Orthorhombic TaNbCo from first principles

The starting structure is a calculated one, made by putting other elements into a structure from the Materials Project or the Crystallography Open Database and relaxing it with the learned potential PET-OMat.

Structure relaxed by r2SCAN in our DFT code. Relaxed separately: PBEsol (our DFT code).

Computing times, on virtual CPUs of a shared Intel Xeon server
Method | k-points | One run
r2SCAN (our DFT code) | 9×9×9 | 75 s on 1 CPU
PBEsol (our DFT code) | 9×9×9 | 83 s on 1 CPU
TM (VASP) | 9×9×9 | not given
r2SCAN+rVV10 (our DFT code) | 9×9×9 | 74 s on 1 CPU
HSE06 (our DFT code) | 7×7×7 | 2.6 min on 4 CPUs
HSE12s+SOC (our DFT code) | 7×7×7 | 6.3 min on 16 CPUs
One run is the wall time to compute the 6-atom cell from scratch, at fixed geometry with those k-points, plus any analysis of its bands, orbitals and charges, which differs between methods.

The properties listed below are for a state with no moment on Co. The plasma energy is the unscreened one, from the bands' slopes on the Fermi surface, which was sampled on a fine grid of its own, and not on the k-mesh. It is not the plasmon's energy, which is shifted by transitions between bands. Among metals that have been measured, Drude fits to optical data mostly come within 10% of such values for simple and noble metals. They are up to about 40% lower for transition metals and their compounds, and lower still for strongly correlated ones. The mean over directions is a root mean square. Spin-orbit coupling can matter with Ta: in tests on metals with 5d elements, it lowered the plasma energy by 5% typically and 17% at most. The resistivity is only the part that phonons cause in a perfect, ordered crystal, by the Boltzmann equation with harmonic phonons and no thermal expansion. In tests, half of 74 compounds measured 1.1 to 2 times r2SCAN's value, or 1.2 to 2.1 times PBEsol's, in part from their defects. A quarter measured more, carbides often several times as much, and a few about a third less than was computed. Spin-orbit coupling is left out, and can matter with Ta: in tests with Ta, W, Re, Ir and Pt, leaving it out put the resistivity 4 to 36% low. With a mean free path under about 3 nm a real metal's resistivity begins to saturate. That is left out, and may be why PBEsol puts titanium's and vanadium's about 25% high. Vanadium's is 60% high in r2SCAN, which makes its coupling too strong. The mean over directions is the inverse of the mean conductivity, and is near a polycrystal's value.

The crystal is orthorhombic (Fmmm). Its primitive cell in extended XYZ format, in Å:
6
Lattice="0 4.2377 4.3583 2.4937 0 4.3583 2.4937 4.2377 0" pbc="T T T"
Co 1.247 2.119 2.179
Co 3.741 6.357 6.538
Nb 2.494 2.88 4.358
Nb 2.494 5.596 4.358
Ta 2.494 4.238 1.405
Ta 2.494 4.238 7.312

Property | Method and value
Formation energy (eV/atom) | r2SCAN gives −0.147, PBEsol gives −0.232
Volume per atom (Å³) | r2SCAN gives 15.35, PBEsol gives 15.07
Resistivity from phonons at 300 K (mean over directions), in μΩ cm | r2SCAN gives 50.1, PBEsol gives 40.2
Drude plasma energy (mean over directions), in eV | r2SCAN gives 3.57, PBEsol gives 3.66

It has no band gap in r2SCAN, and the states at the Fermi level are mainly Nb d, Ta d and Co d. It has none in HSE06 or HSE12s+SOC either.

At 0 K, r2SCAN finds no imaginary vibration in a supercell of 384 atoms.